Crystal record: Ti2NbWAl2 (I4mm)

Ti2NbWAl2 was built from Ti3WAl2 (P4/mmm) by replacing 33.3% of the Ti by Nb in an ordered pattern.

The geometry is from r2SCAN (our DFT code, 500 eV cutoff) under symmetry constraints. Values from PBEsol (our DFT code), the machine-learned potential MACE-MPA-0 and r2SCAN-L (VASP) follow a separate relaxation.

Computing times, on virtual CPUs of a shared AMD EPYC server
Method | k-points | One run
r2SCAN (our DFT code) | 7×7×7 | 88 s on 1 CPU
PBEsol (our DFT code) | 7×7×7 | 60 s on 1 CPU
r2SCAN-L (VASP) | 7×7×7 | not given
MACE-MPA-0 | n/a | under 1 s on 1 CPU
One run is the wall time to compute the 12-atom cell from scratch, at fixed geometry with those k-points, plus any analysis of its bands, orbitals and charges, which differs between methods.

r2SCAN-L is an orbital-free form of r2SCAN, which takes the density's Laplacian in place of the kinetic energy density. The density of states is a broadened average over interpolated bands, and can be 20% or more from the value at the Fermi level itself.

The crystal is tetragonal (I4mm). Its primitive cell in POSCAR format:
Ti2NbWAl2
1.0
-3.2945 3.2945 0
-3.2945 -3.2945 0
3.2945 0 8.996
Al Nb Ti W
4 2 4 2
Direct
0.085 0.585 0.17
0.585 0.085 0.17
0.4145 0.9145 0.829
0.9145 0.4145 0.829
0.9999 0.9999 0.9998
0.6683 0.6683 0.3366
0.501 0.501 0.0019
0.168 0.168 0.336
0.3312 0.3312 0.6624
0.8325 0.8325 0.665
0.25 0.75 0.5001
0.75 0.25 0.5001

At 0 K, r2SCAN finds no imaginary vibration at the zone centre, though PBEsol finds a vibration that is very soft or unstable. Its r2SCAN energy of mixing from Ti3WAl2 and Nb3WAl2 in the P4/mmm structure is −5 meV/atom.

Formation energy (eV/atom): r2SCAN gives −0.280, PBEsol gives −0.247, MACE-MPA-0 gives −0.260, r2SCAN-L gives −0.271
Volume per atom (Å³): r2SCAN gives 16.27, PBEsol gives 15.98, MACE-MPA-0 gives 16.46, r2SCAN-L gives 16.26
Density of states within 0.4 eV of E_F (states/eV per atom): r2SCAN gives 0.65, PBEsol gives 0.76, r2SCAN-L gives 0.71

It has no band gap in r2SCAN, and the states at the Fermi level are mainly Ti d and Nb d.